Crystal record: TaTiN2 (Cmc21)

This crystal was derived from TaWN2 (Cmc21; itself made from WN by substitution) by replacing W by Ti.

Method
Structure relaxed by r2SCAN in a DFT program. Relaxed separately: the hybrid HSE06.

Computing times, on virtual CPUs of a shared AMD EPYC server
Method | k-points | One run
r2SCAN | 10×10×8 | 92 s on 1 CPU
r2SCAN+SOC | 10×10×8 | 97 s on 2 CPUs
HSE06 | 10×10×8 | 66 s on 8 CPUs
HSEsol | 10×10×8 | 65 s on 8 CPUs
PBEsol+DMFT (w2dynamics) | 10×10×8 | not given
One run is the wall time to compute the 8-atom cell from scratch, at fixed geometry with those k-points, plus any analysis of its bands, orbitals and charges, which differs between methods. DMFT's k-points and times are for primitive cells, which can have fewer atoms, and one run covers its bands and all the iterations of its loop.

The resistivity is only the part that phonons cause in a perfect, ordered crystal, by the Boltzmann equation with harmonic phonons and no thermal expansion. In tests, half of 74 compounds measured 1.1 to 2 times r2SCAN's value, or 1.2 to 2.1 times PBEsol's, in part from their defects. A quarter measured more, carbides often several times as much, and a few about a third less than was computed. Spin-orbit coupling is left out, and can matter with Ta: in tests with Ta, W, Re, Ir and Pt, leaving it out put the resistivity 4 to 36% low. The mean over directions is the inverse of the mean conductivity, and is near a polycrystal's value. HSE06 tends to make a metal's bands too wide and its moments too large, so a GGA is often nearer to measurement.

Properties
Property | Method and value
Formation energy (eV/atom) | r2SCAN gives −1.450, HSE06 gives −1.361
Volume per atom (Å³) | r2SCAN gives 10.24, HSE06 gives 10.13
Resistivity from phonons at 300 K (mean over directions), in μΩ cm | r2SCAN gives 39.2

It has no band gap in r2SCAN, and the states at the Fermi level are mainly Ti d and Ta d. It has none in HSE06 or HSEsol either. PBEsol in a DFT program disagrees on the resistivity from phonons at 300 K (mean over directions), giving 27.0 μΩ cm. Dynamical mean-field theory (PBEsol+DMFT in w2dynamics; U = 4.6 eV and J = 0.57 eV on Ti d; a static U of 6 eV on N p) describes the paramagnet at 600 K. Such results depend on U and J, and some true Mott insulators stay metals. The paramagnet is a Fermi liquid. It has a mass enhancement of 1.1 and no large unscreened d moment.

Stability
At 0 K, r2SCAN finds no imaginary vibration in a supercell of 144 atoms.

Structure
The crystal is orthorhombic (Cmc21). Its primitive cell in JSON:
{"lattice_angstrom": [[2.7832, -2.9137, 0.0], [2.7832, 2.9137, 0.0], [0.0, 0.0, 5.0524]], "species": ["N", "N", "N", "N", "Ta", "Ta", "Ti", "Ti"], "fractional": [[0.8747, 0.6238, 0.8333], [0.3762, 0.1253, 0.8333], [0.1253, 0.3762, 0.3333], [0.6238, 0.8747, 0.3333], [0.376, 0.624, 0.9982], [0.624, 0.376, 0.4982], [0.8732, 0.1268, 0.002], [0.1268, 0.8732, 0.502]]}